Relaxed structures: BaFe2HfO6

Biaxial strain was applied to BaFe2HfO6 in the (10-10) plane. Positive strain is tensile. Indices refer to the conventional cell of the ordered crystal (R3). The atoms and the rest of the lattice relaxed, so that the only stress is the imposed one.

BaFe2HfO6 (R3), -2% biaxial strain in the (10-10) plane, spin-polarized, relaxed in PBE (VASP):
10
Lattice="-4.7676 -2.691 1.6435 -4.7676 2.6946 1.6494 -4.7306 -0.0035 -3.1833" pbc="T T T"
O -7.028 -0.994 -1.642
O -9.271 0.166 -1.442
Ba -0.155 0.014 -0.014
O -7.035 1.923 -0.006
Fe -10.824 -0.01 0.094
Hf -7.774 -0.006 0.057
Fe -3.595 0.016 0.057
O -9.305 -1.36 0.659
O -9.271 1.186 0.981
O -7.072 -0.934 1.805

BaFe2HfO6 (R3), -1% biaxial strain in the (10-10) plane, spin-polarized, relaxed in PBE (VASP):
10
Lattice="-4.8105 -2.7193 1.6163 -4.8105 2.7213 1.6197 -4.7903 -0.002 -3.1752" pbc="T T T"
O -7.105 -1.009 -1.647
O -9.363 0.17 -1.466
Hf -7.862 -0.003 0.032
Fe -3.634 0.01 0.03
Ba -0.169 0.008 -0.007
O -7.108 1.935 -0.027
Fe -10.94 -0.006 0.052
O -9.383 -1.368 0.632
O -9.363 1.199 0.942
O -7.128 -0.934 1.762

BaFe2HfO6 (R3), +1% biaxial strain in the (10-10) plane, spin-polarized, relaxed in PBE (VASP):
10
Lattice="-4.8932 -2.7765 1.5547 -4.8932 2.774 1.5504 -4.9161 0.0025 -3.1758" pbc="T T T"
O -7.258 -1.031 -1.679
O -9.548 0.177 -1.53
Fe -11.183 0.009 -0.062
O -7.256 1.962 -0.089
Hf -8.04 0.001 -0.037
Fe -3.72 -0.014 -0.033
Ba -0.205 -0.009 0.007
O -9.521 -1.401 0.557
O -9.548 1.215 0.849
O -7.232 -0.91 1.664

BaFe2HfO6 (R3), +2% biaxial strain in the (10-10) plane, spin-polarized, relaxed in PBE (VASP):
10
Lattice="-4.9313 -2.8056 1.515 -4.9313 2.7998 1.5046 -4.9859 0.0059 -3.1898" pbc="T T T"
O -7.342 -1.027 -1.724
O -9.645 0.177 -1.582
Fe -3.766 -0.05 -0.07
Fe -11.313 0.035 -0.146
Hf -8.13 0.001 -0.089
O -7.337 1.982 -0.136
Ba -0.225 -0.019 0.015
O -9.561 -1.441 0.501
O -9.654 1.206 0.781
O -7.267 -0.864 1.599

BaFe2HfO6 (R3), +2% biaxial strain in the (10-10) plane, other dimensions held, spin-polarized, relaxed in PBE (VASP):
10
Lattice="-4.9493 -2.8027 1.5864 -4.9493 2.8027 1.5864 -4.9493 0 -3.1728" pbc="T T T"
O -7.324 -1.034 -1.641
O -9.618 0.192 -1.504
O -7.329 1.967 -0.068
Fe -11.324 0.025 0.002
Hf -8.13 0.001 0.002
Fe -3.784 -0.04 -0.008
Ba -0.231 -0.013 0.011
O -9.577 -1.436 0.596
O -9.644 1.202 0.905
O -7.28 -0.865 1.705
